Relaxed structures: MoN

In MoN, every Mo atom was replaced by Ti or W. Each began in the structure of MoN, and the atoms and the lattice relaxed within its symmetry.

TiN (P63/mmc), relaxed in PBE (Quantum ESPRESSO):
{"group": "P6_3/mmc", "cell": {"a": 2.974, "c": 5.182}, "sites": [["N", "2c", "1/3", "2/3", 0.25], ["Ti", "2a", 0, 0, 0]]}

WN (P63mc), relaxed in PBE (Quantum ESPRESSO):
{"group": "P6_3mc", "cell": {"a": 5.724, "c": 5.788}, "sites": [["N", "2b", "1/3", "2/3", 0.7191], ["N", "6c", 0.1669, 0.3338, 0.2486], ["W", "2a", 0, 0, 0.4877], ["W", "6c", 0.0177, 0.5089, 0.9915]]}

TiN (P63/mmc), held on the lattice of MoN, relaxed in PBE (Quantum ESPRESSO):
{"group": "P6_3/mmc", "cell": {"a": 2.869, "c": 5.664}, "sites": [["N", "2c", "1/3", "2/3", 0.25], ["Ti", "2a", 0, 0, 0]]}
